Relaxed structures: Ga3B4P7

Biaxial strain was applied to Ga3B4P7 in the (100) plane. Positive strain is tensile. Indices refer to the conventional cell of the ordered crystal (I-4m2). On the cubic axes of the simpler crystal in which B and Ga aren't told apart, (100) is of the type {110}. The atoms and the rest of the lattice relaxed, so that the only stress is the imposed one.

Ga3B4P7 (I-4m2), relaxed in r2SCAN+D4:
{"group": "I-4m2", "cell": {"a": 3.432, "c": 35.373}, "sites": [["B", "4e", 0, 0, 0.281], ["B", "4e", 0, 0, 0.427], ["Ga", "2a", 0, 0, 0], ["Ga", "4e", 0, 0, 0.1461], ["P", "2c", 0, 0.5, 0.25], ["P", "4f", 0, 0.5, 0.1037], ["P", "4f", 0, 0.5, 0.5424], ["P", "4f", 0, 0.5, 0.6884]]}

Ga3B4P7 (I-4m2), -1% biaxial strain in the (100) plane, relaxed in r2SCAN:
{"group": "Imm2", "cell": {"a": 3.411, "b": 3.459, "c": 35.136}, "sites": [["B", "2b", 0, 0.5, 0.2811], ["B", "2b", 0, 0.5, 0.427], ["B", "2b", 0, 0.5, 0.5731], ["B", "2b", 0, 0.5, 0.719], ["Ga", "2b", 0, 0.5, 0.0002], ["Ga", "2b", 0, 0.5, 0.1462], ["Ga", "2b", 0, 0.5, 0.8541], ["P", "2a", 0, 0, 0.0422], ["P", "2a", 0, 0, 0.1883], ["P", "2a", 0, 0, 0.3115], ["P", "2a", 0, 0, 0.4575], ["P", "2a", 0, 0, 0.6036], ["P", "2a", 0, 0, 0.75], ["P", "2a", 0, 0, 0.8962]]}

Ga3B4P7 (I-4m2), -1% biaxial strain in the (100) plane, relaxed in PBEsol:
{"group": "Imm2", "cell": {"a": 3.394, "b": 3.444, "c": 35.045}, "sites": [["B", "2b", 0, 0.5, 0.281], ["B", "2b", 0, 0.5, 0.4269], ["B", "2b", 0, 0.5, 0.5731], ["B", "2b", 0, 0.5, 0.7192], ["Ga", "2b", 0, 0.5, 0.0002], ["Ga", "2b", 0, 0.5, 0.1464], ["Ga", "2b", 0, 0.5, 0.854], ["P", "2a", 0, 0, 0.0425], ["P", "2a", 0, 0, 0.1887], ["P", "2a", 0, 0, 0.3111], ["P", "2a", 0, 0, 0.4572], ["P", "2a", 0, 0, 0.6034], ["P", "2a", 0, 0, 0.75], ["P", "2a", 0, 0, 0.8963]]}

Ga3B4P7 (I-4m2), -1% biaxial strain in the (100) plane, relaxed in r2SCAN+D4:
{"group": "Imm2", "cell": {"a": 3.398, "b": 3.447, "c": 35.019}, "sites": [["B", "2a", 0, 0, 0.2811], ["B", "2a", 0, 0, 0.427], ["B", "2a", 0, 0, 0.5731], ["B", "2a", 0, 0, 0.719], ["Ga", "2a", 0, 0, 0.0002], ["Ga", "2a", 0, 0, 0.1463], ["Ga", "2a", 0, 0, 0.8541], ["P", "2b", 0, 0.5, 0.0423], ["P", "2b", 0, 0.5, 0.1884], ["P", "2b", 0, 0.5, 0.3114], ["P", "2b", 0, 0.5, 0.4575], ["P", "2b", 0, 0.5, 0.6036], ["P", "2b", 0, 0.5, 0.75], ["P", "2b", 0, 0.5, 0.8962]]}

Ga3B4P7 (I-4m2), -1% biaxial strain in the (100) plane, relaxed in HISS:
{"group": "Imm2", "cell": {"a": 3.391, "b": 3.439, "c": 34.981}, "sites": [["B", "2a", 0, 0, 0.281], ["B", "2a", 0, 0, 0.427], ["B", "2a", 0, 0, 0.5731], ["B", "2a", 0, 0, 0.7191], ["Ga", "2a", 0, 0, 0.0002], ["Ga", "2a", 0, 0, 0.1463], ["Ga", "2a", 0, 0, 0.8541], ["P", "2b", 0, 0.5, 0.0423], ["P", "2b", 0, 0.5, 0.1884], ["P", "2b", 0, 0.5, 0.3114], ["P", "2b", 0, 0.5, 0.4575], ["P", "2b", 0, 0.5, 0.6036], ["P", "2b", 0, 0.5, 0.75], ["P", "2b", 0, 0.5, 0.8962]]}

Ga3B4P7 (I-4m2), -1% biaxial strain in the (100) plane, relaxed in HSE06:
{"group": "Imm2", "cell": {"a": 3.404, "b": 3.453, "c": 35.176}, "sites": [["B", "2a", 0, 0, 0.2809], ["B", "2a", 0, 0, 0.4269], ["B", "2a", 0, 0, 0.5731], ["B", "2a", 0, 0, 0.7192], ["Ga", "2a", 0, 0, 0.0002], ["Ga", "2a", 0, 0, 0.1464], ["Ga", "2a", 0, 0, 0.854], ["P", "2b", 0, 0.5, 0.0425], ["P", "2b", 0, 0.5, 0.1887], ["P", "2b", 0, 0.5, 0.3111], ["P", "2b", 0, 0.5, 0.4573], ["P", "2b", 0, 0.5, 0.6035], ["P", "2b", 0, 0.5, 0.75], ["P", "2b", 0, 0.5, 0.8963]]}

Ga3B4P7 (I-4m2), -2% biaxial strain in the (100) plane, relaxed in r2SCAN:
{"group": "Imm2", "cell": {"a": 3.376, "b": 3.475, "c": 34.781}, "sites": [["B", "2b", 0, 0.5, 0.2811], ["B", "2b", 0, 0.5, 0.427], ["B", "2b", 0, 0.5, 0.5731], ["B", "2b", 0, 0.5, 0.7191], ["Ga", "2b", 0, 0.5, 0.0004], ["Ga", "2b", 0, 0.5, 0.1464], ["Ga", "2b", 0, 0.5, 0.8543], ["P", "2a", 0, 0, 0.0422], ["P", "2a", 0, 0, 0.1882], ["P", "2a", 0, 0, 0.3113], ["P", "2a", 0, 0, 0.4574], ["P", "2a", 0, 0, 0.6035], ["P", "2a", 0, 0, 0.75], ["P", "2a", 0, 0, 0.8961]]}

Ga3B4P7 (I-4m2), -2% biaxial strain in the (100) plane, relaxed in PBEsol:
{"group": "Imm2", "cell": {"a": 3.359, "b": 3.464, "c": 34.691}, "sites": [["B", "2a", 0, 0, 0.281], ["B", "2a", 0, 0, 0.4269], ["B", "2a", 0, 0, 0.5733], ["B", "2a", 0, 0, 0.7195], ["Ga", "2a", 0, 0, 0.0004], ["Ga", "2a", 0, 0, 0.1468], ["Ga", "2a", 0, 0, 0.854], ["P", "2b", 0, 0.5, 0.0424], ["P", "2b", 0, 0.5, 0.1887], ["P", "2b", 0, 0.5, 0.3107], ["P", "2b", 0, 0.5, 0.457], ["P", "2b", 0, 0.5, 0.6033], ["P", "2b", 0, 0.5, 0.7499], ["P", "2b", 0, 0.5, 0.8961]]}

Ga3B4P7 (I-4m2), -2% biaxial strain in the (100) plane, relaxed in r2SCAN+D4:
{"group": "Imm2", "cell": {"a": 3.364, "b": 3.463, "c": 34.665}, "sites": [["B", "2a", 0, 0, 0.2811], ["B", "2a", 0, 0, 0.427], ["B", "2a", 0, 0, 0.5731], ["B", "2a", 0, 0, 0.7192], ["Ga", "2a", 0, 0, 0.0004], ["Ga", "2a", 0, 0, 0.1465], ["Ga", "2a", 0, 0, 0.8542], ["P", "2b", 0, 0.5, 0.0422], ["P", "2b", 0, 0.5, 0.1883], ["P", "2b", 0, 0.5, 0.3112], ["P", "2b", 0, 0.5, 0.4573], ["P", "2b", 0, 0.5, 0.6035], ["P", "2b", 0, 0.5, 0.75], ["P", "2b", 0, 0.5, 0.8961]]}

Ga3B4P7 (I-4m2), -2% biaxial strain in the (100) plane, relaxed in HISS:
{"group": "Imm2", "cell": {"a": 3.357, "b": 3.455, "c": 34.628}, "sites": [["B", "2b", 0, 0.5, 0.2811], ["B", "2b", 0, 0.5, 0.427], ["B", "2b", 0, 0.5, 0.5731], ["B", "2b", 0, 0.5, 0.7192], ["Ga", "2b", 0, 0.5, 0.0004], ["Ga", "2b", 0, 0.5, 0.1465], ["Ga", "2b", 0, 0.5, 0.8542], ["P", "2a", 0, 0, 0.0422], ["P", "2a", 0, 0, 0.1883], ["P", "2a", 0, 0, 0.3112], ["P", "2a", 0, 0, 0.4573], ["P", "2a", 0, 0, 0.6034], ["P", "2a", 0, 0, 0.7499], ["P", "2a", 0, 0, 0.8961]]}

Ga3B4P7 (I-4m2), -2% biaxial strain in the (100) plane, relaxed in HSE06:
{"group": "Imm2", "cell": {"a": 3.369, "b": 3.469, "c": 34.821}, "sites": [["B", "2a", 0, 0, 0.281], ["B", "2a", 0, 0, 0.427], ["B", "2a", 0, 0, 0.5732], ["B", "2a", 0, 0, 0.7193], ["Ga", "2a", 0, 0, 0.0004], ["Ga", "2a", 0, 0, 0.1466], ["Ga", "2a", 0, 0, 0.8541], ["P", "2b", 0, 0.5, 0.0424], ["P", "2b", 0, 0.5, 0.1886], ["P", "2b", 0, 0.5, 0.3109], ["P", "2b", 0, 0.5, 0.4571], ["P", "2b", 0, 0.5, 0.6033], ["P", "2b", 0, 0.5, 0.7499], ["P", "2b", 0, 0.5, 0.8962]]}

Ga3B4P7 (I-4m2), -3% biaxial strain in the (100) plane, relaxed in r2SCAN:
{"group": "Imm2", "cell": {"a": 3.342, "b": 3.494, "c": 34.426}, "sites": [["B", "2a", 0, 0, 0.2812], ["B", "2a", 0, 0, 0.427], ["B", "2a", 0, 0, 0.5732], ["B", "2a", 0, 0, 0.7193], ["Ga", "2a", 0, 0, 0.0006], ["Ga", "2a", 0, 0, 0.1467], ["Ga", "2a", 0, 0, 0.8544], ["P", "2b", 0, 0.5, 0.042], ["P", "2b", 0, 0.5, 0.1882], ["P", "2b", 0, 0.5, 0.3111], ["P", "2b", 0, 0.5, 0.4572], ["P", "2b", 0, 0.5, 0.6033], ["P", "2b", 0, 0.5, 0.7499], ["P", "2b", 0, 0.5, 0.8959]]}

Ga3B4P7 (I-4m2), -3% biaxial strain in the (100) plane, relaxed in PBEsol:
{"group": "Imm2", "cell": {"a": 3.325, "b": 3.485, "c": 34.337}, "sites": [["B", "2b", 0, 0.5, 0.2811], ["B", "2b", 0, 0.5, 0.427], ["B", "2b", 0, 0.5, 0.5734], ["B", "2b", 0, 0.5, 0.7196], ["Ga", "2b", 0, 0.5, 0.0006], ["Ga", "2b", 0, 0.5, 0.147], ["Ga", "2b", 0, 0.5, 0.8542], ["P", "2a", 0, 0, 0.0423], ["P", "2a", 0, 0, 0.1886], ["P", "2a", 0, 0, 0.3104], ["P", "2a", 0, 0, 0.4567], ["P", "2a", 0, 0, 0.6031], ["P", "2a", 0, 0, 0.7498], ["P", "2a", 0, 0, 0.8959]]}

Ga3B4P7 (I-4m2), -3% biaxial strain in the (100) plane, relaxed in r2SCAN+D4:
{"group": "Imm2", "cell": {"a": 3.329, "b": 3.482, "c": 34.311}, "sites": [["B", "2a", 0, 0, 0.2812], ["B", "2a", 0, 0, 0.427], ["B", "2a", 0, 0, 0.5732], ["B", "2a", 0, 0, 0.7193], ["Ga", "2a", 0, 0, 0.0006], ["Ga", "2a", 0, 0, 0.1468], ["Ga", "2a", 0, 0, 0.8544], ["P", "2b", 0, 0.5, 0.0421], ["P", "2b", 0, 0.5, 0.1883], ["P", "2b", 0, 0.5, 0.311], ["P", "2b", 0, 0.5, 0.4571], ["P", "2b", 0, 0.5, 0.6033], ["P", "2b", 0, 0.5, 0.7499], ["P", "2b", 0, 0.5, 0.8959]]}

Ga3B4P7 (I-4m2), -3% biaxial strain in the (100) plane, relaxed in HISS:
{"group": "Imm2", "cell": {"a": 3.323, "b": 3.472, "c": 34.274}, "sites": [["B", "2b", 0, 0.5, 0.2811], ["B", "2b", 0, 0.5, 0.4271], ["B", "2b", 0, 0.5, 0.5732], ["B", "2b", 0, 0.5, 0.7193], ["Ga", "2b", 0, 0.5, 0.0005], ["Ga", "2b", 0, 0.5, 0.1467], ["Ga", "2b", 0, 0.5, 0.8544], ["P", "2a", 0, 0, 0.0421], ["P", "2a", 0, 0, 0.1882], ["P", "2a", 0, 0, 0.311], ["P", "2a", 0, 0, 0.4571], ["P", "2a", 0, 0, 0.6032], ["P", "2a", 0, 0, 0.7499], ["P", "2a", 0, 0, 0.896]]}

Ga3B4P7 (I-4m2), -3% biaxial strain in the (100) plane, relaxed in HSE06:
{"group": "Imm2", "cell": {"a": 3.335, "b": 3.487, "c": 34.466}, "sites": [["B", "2b", 0, 0.5, 0.2811], ["B", "2b", 0, 0.5, 0.427], ["B", "2b", 0, 0.5, 0.5732], ["B", "2b", 0, 0.5, 0.7194], ["Ga", "2b", 0, 0.5, 0.0005], ["Ga", "2b", 0, 0.5, 0.1467], ["Ga", "2b", 0, 0.5, 0.8544], ["P", "2a", 0, 0, 0.0423], ["P", "2a", 0, 0, 0.1885], ["P", "2a", 0, 0, 0.3108], ["P", "2a", 0, 0, 0.4569], ["P", "2a", 0, 0, 0.6031], ["P", "2a", 0, 0, 0.7499], ["P", "2a", 0, 0, 0.8961]]}

Ga3B4P7 (I-4m2), -3% biaxial strain in the (100) plane, other dimensions held, relaxed in r2SCAN:
{"group": "Imm2", "cell": {"a": 3.342, "b": 3.445, "c": 34.426}, "sites": [["B", "2b", 0, 0.5, 0.2811], ["B", "2b", 0, 0.5, 0.427], ["B", "2b", 0, 0.5, 0.5732], ["B", "2b", 0, 0.5, 0.7192], ["Ga", "2b", 0, 0.5, 0.0004], ["Ga", "2b", 0, 0.5, 0.1465], ["Ga", "2b", 0, 0.5, 0.8543], ["P", "2a", 0, 0, 0.0422], ["P", "2a", 0, 0, 0.1883], ["P", "2a", 0, 0, 0.3112], ["P", "2a", 0, 0, 0.4573], ["P", "2a", 0, 0, 0.6034], ["P", "2a", 0, 0, 0.7499], ["P", "2a", 0, 0, 0.8961]]}

Ga3B4P7 (I-4m2), -3% biaxial strain in the (100) plane, other dimensions held, relaxed in PBEsol:
{"group": "Imm2", "cell": {"a": 3.325, "b": 3.428, "c": 34.337}, "sites": [["B", "2b", 0, 0.5, 0.281], ["B", "2b", 0, 0.5, 0.427], ["B", "2b", 0, 0.5, 0.5733], ["B", "2b", 0, 0.5, 0.7195], ["Ga", "2b", 0, 0.5, 0.0004], ["Ga", "2b", 0, 0.5, 0.1468], ["Ga", "2b", 0, 0.5, 0.854], ["P", "2a", 0, 0, 0.0425], ["P", "2a", 0, 0, 0.1888], ["P", "2a", 0, 0, 0.3105], ["P", "2a", 0, 0, 0.4569], ["P", "2a", 0, 0, 0.6032], ["P", "2a", 0, 0, 0.7499], ["P", "2a", 0, 0, 0.8961]]}

Ga3B4P7 (I-4m2), -3% biaxial strain in the (100) plane, other dimensions held, relaxed in r2SCAN+D4:
{"group": "Imm2", "cell": {"a": 3.329, "b": 3.432, "c": 34.311}, "sites": [["B", "2b", 0, 0.5, 0.2811], ["B", "2b", 0, 0.5, 0.427], ["B", "2b", 0, 0.5, 0.5732], ["B", "2b", 0, 0.5, 0.7192], ["Ga", "2b", 0, 0.5, 0.0004], ["Ga", "2b", 0, 0.5, 0.1465], ["Ga", "2b", 0, 0.5, 0.8542], ["P", "2a", 0, 0, 0.0422], ["P", "2a", 0, 0, 0.1884], ["P", "2a", 0, 0, 0.3111], ["P", "2a", 0, 0, 0.4572], ["P", "2a", 0, 0, 0.6034], ["P", "2a", 0, 0, 0.7499], ["P", "2a", 0, 0, 0.8961]]}

Ga3B4P7 (I-4m2), -3% biaxial strain in the (100) plane, other dimensions held, relaxed in HISS:
{"group": "Imm2", "cell": {"a": 3.323, "b": 3.425, "c": 34.274}, "sites": [["B", "2a", 0, 0, 0.2811], ["B", "2a", 0, 0, 0.427], ["B", "2a", 0, 0, 0.5732], ["B", "2a", 0, 0, 0.7193], ["Ga", "2a", 0, 0, 0.0004], ["Ga", "2a", 0, 0, 0.1465], ["Ga", "2a", 0, 0, 0.8542], ["P", "2b", 0, 0.5, 0.0423], ["P", "2b", 0, 0.5, 0.1884], ["P", "2b", 0, 0.5, 0.311], ["P", "2b", 0, 0.5, 0.4572], ["P", "2b", 0, 0.5, 0.6033], ["P", "2b", 0, 0.5, 0.7499], ["P", "2b", 0, 0.5, 0.8961]]}

Ga3B4P7 (I-4m2), -3% biaxial strain in the (100) plane, other dimensions held, relaxed in HSE06:
{"group": "Imm2", "cell": {"a": 3.335, "b": 3.438, "c": 34.466}, "sites": [["B", "2b", 0, 0.5, 0.281], ["B", "2b", 0, 0.5, 0.427], ["B", "2b", 0, 0.5, 0.5732], ["B", "2b", 0, 0.5, 0.7194], ["Ga", "2b", 0, 0.5, 0.0004], ["Ga", "2b", 0, 0.5, 0.1466], ["Ga", "2b", 0, 0.5, 0.8541], ["P", "2a", 0, 0, 0.0424], ["P", "2a", 0, 0, 0.1887], ["P", "2a", 0, 0, 0.3108], ["P", "2a", 0, 0, 0.457], ["P", "2a", 0, 0, 0.6032], ["P", "2a", 0, 0, 0.7499], ["P", "2a", 0, 0, 0.8962]]}
